Relaxed structures: YTaGe

In YTaGe, every Ta atom was replaced by Ti, Nb or Mo. Each began in the structure of YTaGe, and the atoms and the lattice relaxed within its symmetry.

YTaGe (P4/nmm), relaxed in PBEsol (our DFT code):
{"group": "P4/nmm", "origin": 2, "cell": {"a": 3.992, "c": 7.721}, "sites": [["Ge", "2c", 0.25, 0.25, 0.2474], ["Ta", "2a", 0.25, 0.75, 0], ["Y", "2c", 0.25, 0.25, 0.6494]]}

YTiGe (P4/nmm), relaxed in HISS (our DFT code):
{"group": "P4/nmm", "origin": 2, "cell": {"a": 4.062, "c": 7.551}, "sites": [["Ge", "2c", 0.25, 0.25, 0.2389], ["Ti", "2a", 0.25, 0.75, 0], ["Y", "2c", 0.25, 0.25, 0.6544]]}

YNbGe (P4/nmm), relaxed in PBEsol (our DFT code):
{"group": "P4/nmm", "origin": 2, "cell": {"a": 3.989, "c": 7.755}, "sites": [["Ge", "2c", 0.25, 0.25, 0.2467], ["Nb", "2a", 0.25, 0.75, 0], ["Y", "2c", 0.25, 0.25, 0.6479]]}

YNbGe (P4/nmm), relaxed in vdW-DF3-opt2 (Quantum ESPRESSO):
{"group": "P4/nmm", "origin": 2, "cell": {"a": 4.004, "c": 7.768}, "sites": [["Ge", "2c", 0.25, 0.25, 0.2485], ["Nb", "2a", 0.25, 0.75, 0], ["Y", "2c", 0.25, 0.25, 0.6479]]}

YNbGe (P4/nmm), relaxed in HSE06 (our DFT code):
{"group": "P4/nmm", "origin": 2, "cell": {"a": 4.036, "c": 7.777}, "sites": [["Ge", "2c", 0.25, 0.25, 0.2448], ["Nb", "2a", 0.25, 0.75, 0], ["Y", "2c", 0.25, 0.25, 0.6515]]}

YNbGe (P4/nmm), relaxed in HISS (our DFT code):
{"group": "P4/nmm", "origin": 2, "cell": {"a": 4.033, "c": 7.764}, "sites": [["Ge", "2c", 0.25, 0.25, 0.2443], ["Nb", "2a", 0.25, 0.75, 0], ["Y", "2c", 0.25, 0.25, 0.6522]]}

YMoGe (P4/nmm), spin-polarized, relaxed in HISS (our DFT code) (doubtful):
{"group": "P4/nmm", "origin": 2, "cell": {"a": 3.899, "c": 7.741}, "sites": [["Ge", "2c", 0.25, 0.25, 0.2326], ["Mo", "2a", 0.25, 0.75, 0], ["Y", "2c", 0.25, 0.25, 0.6449]]}

YMoGe (P4/nmm), held on the lattice of YTaGe, spin-polarized, relaxed in PBEsol (our DFT code):
{"group": "P4/nmm", "origin": 2, "cell": {"a": 3.992, "c": 7.721}, "sites": [["Ge", "2c", 0.25, 0.25, 0.2348], ["Mo", "2a", 0.25, 0.75, 0], ["Y", "2c", 0.25, 0.25, 0.65]]}

YMoGe (P4/nmm), held on the lattice of YTaGe, spin-polarized, relaxed in r2SCAN (our DFT code) (doubtful):
{"group": "P4/nmm", "origin": 2, "cell": {"a": 4.03, "c": 7.784}, "sites": [["Ge", "2c", 0.25, 0.25, 0.2319], ["Mo", "2a", 0.25, 0.75, 0], ["Y", "2c", 0.25, 0.25, 0.6501]]}

YMoGe (P4/nmm), held on the lattice of YTaGe, spin-polarized, relaxed in HSE06 (our DFT code) (doubtful):
{"group": "P4/nmm", "origin": 2, "cell": {"a": 4.035, "c": 7.76}, "sites": [["Ge", "2c", 0.25, 0.25, 0.2295], ["Mo", "2a", 0.25, 0.75, 0], ["Y", "2c", 0.25, 0.25, 0.6505]]}

YMoGe (P4/nmm), held on the lattice of YTaGe, spin-polarized, relaxed in HISS (our DFT code) (doubtful):
{"group": "P4/nmm", "origin": 2, "cell": {"a": 4.028, "c": 7.747}, "sites": [["Ge", "2c", 0.25, 0.25, 0.228], ["Mo", "2a", 0.25, 0.75, 0], ["Y", "2c", 0.25, 0.25, 0.6511]]}
